Relaxed structures: In3Ga2P3Sb2

A uniaxial stress strained In3Ga2P3Sb2 along [1-100]. Positive strain is tensile. Indices refer to the conventional cell of the ordered crystal (R3m). The atoms and the rest of the lattice relaxed, so that the only stress is the imposed one.

In3Ga2P3Sb2 (R3m), relaxed in PBEsol:
{"group": "R3m", "cell": {"a": 4.203, "c": 52.216}, "sites": [["Ga", "3a", 0, 0, 0.0042], ["Ga", "3a", 0, 0, 0.3952], ["In", "3a", 0, 0, 0.1993], ["In", "3a", 0, 0, 0.6099], ["In", "3a", 0, 0, 0.7894], ["P", "3a", 0, 0, 0.3498], ["P", "3a", 0, 0, 0.741], ["P", "3a", 0, 0, 0.9589], ["Sb", "3a", 0, 0, 0.1463], ["Sb", "3a", 0, 0, 0.5561]]}

In3Ga2P3Sb2 (R3m), relaxed in HSE06:
{"group": "R3m", "cell": {"a": 4.225, "c": 52.351}, "sites": [["Ga", "3a", 0, 0, 0.0038], ["Ga", "3a", 0, 0, 0.3953], ["In", "3a", 0, 0, 0.1995], ["In", "3a", 0, 0, 0.6094], ["In", "3a", 0, 0, 0.79], ["P", "3a", 0, 0, 0.3499], ["P", "3a", 0, 0, 0.7415], ["P", "3a", 0, 0, 0.9585], ["Sb", "3a", 0, 0, 0.1464], ["Sb", "3a", 0, 0, 0.5558]]}

In3Ga2P3Sb2 (R3m), relaxed in PBEsol0+SOC:
{"group": "R3m", "cell": {"a": 4.176, "c": 51.814}, "sites": [["Ga", "3a", 0, 0, 0.6047], ["Ga", "3a", 0, 0, 0.9961], ["In", "3a", 0, 0, 0.2101], ["In", "3a", 0, 0, 0.3906], ["In", "3a", 0, 0, 0.8006], ["P", "3a", 0, 0, 0.0415], ["P", "3a", 0, 0, 0.2586], ["P", "3a", 0, 0, 0.6502], ["Sb", "3a", 0, 0, 0.4442], ["Sb", "3a", 0, 0, 0.8536]]}

In3Ga2P3Sb2 (R3m), +1% uniaxial strain along [1-100], relaxed in r2SCAN:
{"group": "Cm", "cell": {"a": 7.392, "b": 4.212, "c": 17.629, "beta": 98.24}, "sites": [["Ga", "2a", 0.0037, 0, 0.0123], ["Ga", "2a", 0.3946, 0, 0.1853], ["In", "2a", 0.1106, 0.5, 0.8296], ["In", "2a", 0.2007, 0, 0.5984], ["In", "2a", 0.2905, 0.5, 0.3688], ["P", "2a", 0.2406, 0.5, 0.2233], ["P", "2a", 0.3494, 0, 0.0496], ["P", "2a", 0.4584, 0.5, 0.8764], ["Sb", "2a", 0.0558, 0.5, 0.6677], ["Sb", "2a", 0.1458, 0, 0.4387]]}

In3Ga2P3Sb2 (R3m), +1% uniaxial strain along [1-100], relaxed in PBEsol:
{"group": "Cm", "cell": {"a": 7.352, "b": 4.19, "c": 17.555, "beta": 98.24}, "sites": [["Ga", "2a", 0.0039, 0, 0.0126], ["Ga", "2a", 0.3947, 0, 0.1856], ["In", "2a", 0.1107, 0.5, 0.8297], ["In", "2a", 0.2007, 0, 0.5982], ["In", "2a", 0.2903, 0.5, 0.3684], ["P", "2a", 0.2403, 0.5, 0.223], ["P", "2a", 0.3493, 0, 0.0494], ["P", "2a", 0.4584, 0.5, 0.8764], ["Sb", "2a", 0.0559, 0.5, 0.668], ["Sb", "2a", 0.1457, 0, 0.4388]]}

In3Ga2P3Sb2 (R3m), +1% uniaxial strain along [1-100], relaxed in HSE06:
{"group": "Cm", "cell": {"a": 7.391, "b": 4.206, "c": 17.625, "beta": 98.25}, "sites": [["Ga", "2a", 0.0031, 0, 0.0113], ["Ga", "2a", 0.3943, 0, 0.1859], ["In", "2a", 0.1101, 0.5, 0.8283], ["In", "2a", 0.202, 0, 0.5986], ["In", "2a", 0.2914, 0.5, 0.3702], ["P", "2a", 0.2405, 0.5, 0.2246], ["P", "2a", 0.3492, 0, 0.0497], ["P", "2a", 0.4579, 0.5, 0.8753], ["Sb", "2a", 0.0561, 0.5, 0.667], ["Sb", "2a", 0.1453, 0, 0.4391]]}

In3Ga2P3Sb2 (R3m), +1% uniaxial strain along [1-100], relaxed in PBEsol0+SOC:
{"group": "Cm", "cell": {"a": 7.304, "b": 4.171, "c": 17.417, "beta": 98.24}, "sites": [["Ga", "2a", 0.0035, 0, 0.0117], ["Ga", "2a", 0.3949, 0, 0.186], ["In", "2a", 0.1101, 0.5, 0.8285], ["In", "2a", 0.2001, 0, 0.5986], ["In", "2a", 0.2905, 0.5, 0.3701], ["P", "2a", 0.241, 0.5, 0.2241], ["P", "2a", 0.3493, 0, 0.0494], ["P", "2a", 0.4581, 0.5, 0.8753], ["Sb", "2a", 0.0558, 0.5, 0.6672], ["Sb", "2a", 0.1469, 0, 0.4392]]}

In3Ga2P3Sb2 (R3m), +2% uniaxial strain along [1-100], relaxed in r2SCAN:
{"group": "Cm", "cell": {"a": 7.465, "b": 4.2, "c": 17.61, "beta": 98.52}, "sites": [["Ga", "2a", 0.0031, 0, 0.0122], ["Ga", "2a", 0.394, 0, 0.1854], ["In", "2a", 0.1112, 0.5, 0.8297], ["In", "2a", 0.2021, 0, 0.5986], ["In", "2a", 0.2915, 0.5, 0.3691], ["P", "2a", 0.2403, 0.5, 0.2233], ["P", "2a", 0.3489, 0, 0.0495], ["P", "2a", 0.4578, 0.5, 0.8761], ["Sb", "2a", 0.0557, 0.5, 0.6674], ["Sb", "2a", 0.1454, 0, 0.4386]]}

In3Ga2P3Sb2 (R3m), +2% uniaxial strain along [1-100], relaxed in PBEsol:
{"group": "Cm", "cell": {"a": 7.425, "b": 4.178, "c": 17.534, "beta": 98.54}, "sites": [["Ga", "2a", 0.1059, 0.5, 0.8143], ["Ga", "2a", 0.4964, 0.5, 0.9874], ["In", "2a", 0.2088, 0, 0.6313], ["In", "2a", 0.298, 0.5, 0.4015], ["In", "2a", 0.3886, 0, 0.1702], ["P", "2a", 0.042, 0, 0.1239], ["P", "2a", 0.1512, 0.5, 0.9507], ["P", "2a", 0.2602, 0, 0.7771], ["Sb", "2a", 0.3548, 0.5, 0.5614], ["Sb", "2a", 0.4442, 0, 0.3323]]}

In3Ga2P3Sb2 (R3m), +2% uniaxial strain along [1-100], relaxed in HSE06:
{"group": "Cm", "cell": {"a": 7.464, "b": 4.189, "c": 17.617, "beta": 98.51}, "sites": [["Ga", "2a", 0.0025, 0, 0.0113], ["Ga", "2a", 0.3937, 0, 0.186], ["In", "2a", 0.1107, 0.5, 0.8283], ["In", "2a", 0.2042, 0, 0.5987], ["In", "2a", 0.2926, 0.5, 0.3704], ["P", "2a", 0.24, 0.5, 0.2246], ["P", "2a", 0.3487, 0, 0.0498], ["P", "2a", 0.4573, 0.5, 0.8752], ["Sb", "2a", 0.0563, 0.5, 0.6668], ["Sb", "2a", 0.1442, 0, 0.4389]]}

In3Ga2P3Sb2 (R3m), +2% uniaxial strain along [1-100], relaxed in PBEsol0+SOC:
{"group": "Cm", "cell": {"a": 7.377, "b": 4.157, "c": 17.4, "beta": 98.53}, "sites": [["Ga", "2a", 0.0031, 0, 0.0118], ["Ga", "2a", 0.3942, 0, 0.186], ["In", "2a", 0.1108, 0.5, 0.8286], ["In", "2a", 0.2018, 0, 0.5988], ["In", "2a", 0.2917, 0.5, 0.3703], ["P", "2a", 0.2403, 0.5, 0.2241], ["P", "2a", 0.3488, 0, 0.0493], ["P", "2a", 0.4576, 0.5, 0.8751], ["Sb", "2a", 0.0557, 0.5, 0.667], ["Sb", "2a", 0.1461, 0, 0.439]]}

In3Ga2P3Sb2 (R3m), +3% uniaxial strain along [1-100], relaxed in r2SCAN:
{"group": "Cm", "cell": {"a": 7.538, "b": 4.179, "c": 17.598, "beta": 98.79}, "sites": [["Ga", "2a", 0.0023, 0, 0.0122], ["Ga", "2a", 0.3931, 0, 0.1855], ["In", "2a", 0.112, 0.5, 0.8298], ["In", "2a", 0.2045, 0, 0.5988], ["In", "2a", 0.2929, 0.5, 0.3693], ["P", "2a", 0.2396, 0.5, 0.2233], ["P", "2a", 0.3484, 0, 0.0494], ["P", "2a", 0.4574, 0.5, 0.8759], ["Sb", "2a", 0.0558, 0.5, 0.6673], ["Sb", "2a", 0.144, 0, 0.4385]]}

In3Ga2P3Sb2 (R3m), +3% uniaxial strain along [1-100], relaxed in PBEsol:
{"group": "Cm", "cell": {"a": 7.498, "b": 4.155, "c": 17.523, "beta": 98.81}, "sites": [["Ga", "2a", 0.1067, 0.5, 0.8142], ["Ga", "2a", 0.4969, 0.5, 0.9874], ["In", "2a", 0.2077, 0, 0.6311], ["In", "2a", 0.2957, 0.5, 0.4014], ["In", "2a", 0.3874, 0, 0.1701], ["P", "2a", 0.0421, 0, 0.1241], ["P", "2a", 0.1517, 0.5, 0.9508], ["P", "2a", 0.2611, 0, 0.7771], ["Sb", "2a", 0.3565, 0.5, 0.5615], ["Sb", "2a", 0.4442, 0, 0.3324]]}

In3Ga2P3Sb2 (R3m), +3% uniaxial strain along [1-100], relaxed in HSE06:
{"group": "Cm", "cell": {"a": 7.537, "b": 4.176, "c": 17.6, "beta": 98.77}, "sites": [["Ga", "2a", 0.0018, 0, 0.0113], ["Ga", "2a", 0.393, 0, 0.1861], ["In", "2a", 0.1111, 0.5, 0.8284], ["In", "2a", 0.2055, 0, 0.5989], ["In", "2a", 0.2937, 0.5, 0.3708], ["P", "2a", 0.2399, 0.5, 0.2246], ["P", "2a", 0.3483, 0, 0.0497], ["P", "2a", 0.4567, 0.5, 0.8749], ["Sb", "2a", 0.0561, 0.5, 0.6665], ["Sb", "2a", 0.1439, 0, 0.4388]]}

In3Ga2P3Sb2 (R3m), +3% uniaxial strain along [1-100], relaxed in PBEsol0+SOC:
{"group": "Cm", "cell": {"a": 7.449, "b": 4.136, "c": 17.388, "beta": 98.8}, "sites": [["Ga", "2a", 0.1068, 0.5, 0.8139], ["Ga", "2a", 0.4975, 0.5, 0.9882], ["In", "2a", 0.207, 0, 0.6295], ["In", "2a", 0.2956, 0.5, 0.4011], ["In", "2a", 0.3883, 0, 0.1713], ["P", "2a", 0.0428, 0, 0.125], ["P", "2a", 0.1518, 0.5, 0.9508], ["P", "2a", 0.2607, 0, 0.776], ["Sb", "2a", 0.3554, 0.5, 0.5611], ["Sb", "2a", 0.4441, 0, 0.3331]]}

In3Ga2P3Sb2 (R3m), +3% uniaxial strain along [1-100], other dimensions held, relaxed in r2SCAN:
{"group": "Cm", "cell": {"a": 7.538, "b": 4.225, "c": 17.656, "beta": 98.18}, "sites": [["Ga", "2a", 0.0028, 0, 0.012], ["Ga", "2a", 0.393, 0, 0.1855], ["In", "2a", 0.1128, 0.5, 0.8296], ["In", "2a", 0.2031, 0, 0.5989], ["In", "2a", 0.2916, 0.5, 0.3696], ["P", "2a", 0.2398, 0.5, 0.2237], ["P", "2a", 0.3491, 0, 0.0495], ["P", "2a", 0.4587, 0.5, 0.8759], ["Sb", "2a", 0.0552, 0.5, 0.667], ["Sb", "2a", 0.144, 0, 0.4384]]}

In3Ga2P3Sb2 (R3m), +3% uniaxial strain along [1-100], other dimensions held, relaxed in PBEsol:
{"group": "Cm", "cell": {"a": 7.498, "b": 4.203, "c": 17.584, "beta": 98.17}, "sites": [["Ga", "2a", 0.0036, 0, 0.0124], ["Ga", "2a", 0.3932, 0, 0.1857], ["In", "2a", 0.1134, 0.5, 0.8298], ["In", "2a", 0.2029, 0, 0.5987], ["In", "2a", 0.291, 0.5, 0.3692], ["P", "2a", 0.2392, 0.5, 0.2233], ["P", "2a", 0.349, 0, 0.0493], ["P", "2a", 0.4591, 0.5, 0.8758], ["Sb", "2a", 0.0551, 0.5, 0.6672], ["Sb", "2a", 0.1435, 0, 0.4385]]}

In3Ga2P3Sb2 (R3m), +3% uniaxial strain along [1-100], other dimensions held, relaxed in HSE06:
{"group": "Cm", "cell": {"a": 7.537, "b": 4.225, "c": 17.631, "beta": 98.19}, "sites": [["Ga", "2a", 0.0021, 0, 0.0111], ["Ga", "2a", 0.393, 0, 0.1861], ["In", "2a", 0.1118, 0.5, 0.8282], ["In", "2a", 0.205, 0, 0.5991], ["In", "2a", 0.2928, 0.5, 0.3711], ["P", "2a", 0.2397, 0.5, 0.2249], ["P", "2a", 0.3487, 0, 0.0498], ["P", "2a", 0.4579, 0.5, 0.8747], ["Sb", "2a", 0.0558, 0.5, 0.6662], ["Sb", "2a", 0.1431, 0, 0.4387]]}

In3Ga2P3Sb2 (R3m), +3% uniaxial strain along [1-100], other dimensions held, relaxed in PBEsol0+SOC:
{"group": "Cm", "cell": {"a": 7.449, "b": 4.175, "c": 17.452, "beta": 98.18}, "sites": [["Ga", "2a", 0.0029, 0, 0.0116], ["Ga", "2a", 0.393, 0, 0.1861], ["In", "2a", 0.1127, 0.5, 0.8285], ["In", "2a", 0.2037, 0, 0.599], ["In", "2a", 0.2918, 0.5, 0.3707], ["P", "2a", 0.2394, 0.5, 0.2244], ["P", "2a", 0.3487, 0, 0.0493], ["P", "2a", 0.4585, 0.5, 0.8749], ["Sb", "2a", 0.0554, 0.5, 0.6666], ["Sb", "2a", 0.1439, 0, 0.4389]]}
